Computed properties of CaMgCu2 (P4/mmm)

This crystal was derived from CaMgAu2 (P4/mmm) by replacing Au by Cu.

r2SCAN: meta-GGA DFT (VASP), gave the structure
HSE06: hybrid DFT (VASP), at the r2SCAN geometry
PBEsol: plane-wave DFT (VASP), relaxed for itself

Computing times, on virtual CPUs of a shared Intel Xeon server
Method | k-points | One run
r2SCAN (VASP) | 10×10×5 | not given
PBEsol (VASP) | 10×10×5 | not given
MS2 (GPAW) | 10×10×5 | 1.9 min on 2 CPUs
mBEEF (VASP) | 10×10×5 | not given
HSE06 (VASP) | 10×10×6 | not given
M06-SX (VASP) | 10×10×6 | not given
RPA@r2SCAN (VASP) | n/a | not given
One run is the wall time to compute the 4-atom cell from scratch, at fixed geometry with those k-points, plus any analysis of its bands, orbitals and charges, which differs between methods. HSE06 (VASP) takes its exact exchange from every second k-point along each axis. M06-SX (VASP) takes its exact exchange from every second k-point along each axis. The RPA's time for a cell covers about twenty starts of its program, on the primitive cell and several k-meshes, which count as one run.

A machine-learned potential finds that this structure, once disturbed, distorts and gains at least 14 meV per atom. HSE06 tends to make a metal's bands too wide and its moments too large, so a GGA is often nearer to measurement. The density of states is a broadened average over interpolated bands, and can be 20% or more from the value at the Fermi level itself.

data_CaMgCu2
_symmetry_space_group_name_H-M 'P4/mmm'
_symmetry_Int_Tables_number 123
_cell_length_a 3.351
_cell_length_b 3.351
_cell_length_c 6.638
_cell_angle_alpha 90
_cell_angle_beta 90
_cell_angle_gamma 90
loop_
_atom_site_label
_atom_site_fract_x
_atom_site_fract_y
_atom_site_fract_z
Mg1 0 0 0.5
Ca1 0 0 0
Cu1 0.5 0.5 0.302

Formation energy (eV/atom): r2SCAN gives −0.018, PBEsol gives −0.023
Volume per atom (Å³): r2SCAN gives 18.64, PBEsol gives 18.26
Bulk modulus (GPa): r2SCAN gives 54, PBEsol gives 55
Density of states at E_F (states/eV per atom): r2SCAN gives 0.42, HSE06 gives 0.33, PBEsol gives 0.44
Shear modulus (GPa): r2SCAN gives 28, PBEsol gives 28
Debye temperature from elasticity (K): r2SCAN gives 321, PBEsol gives 318

It has no band gap in r2SCAN. It has none in HSE06 or M06-SX either.

At 0 K, PBEsol finds no imaginary vibration at the zone centre, though the machine-learned potential PET-OMAD-S finds it unstable, with imaginary vibration in a supercell of 16 atoms (down to 47i cm⁻¹). The RPA's numerical error is about 5 meV per atom in a crystal with a clear gap and 15 in one without, or at times three times that, so it doesn't resolve smaller differences. In RPA@r2SCAN (VASP), at the r2SCAN geometry, this crystal's formation energy from the elements is −0.032 eV/atom.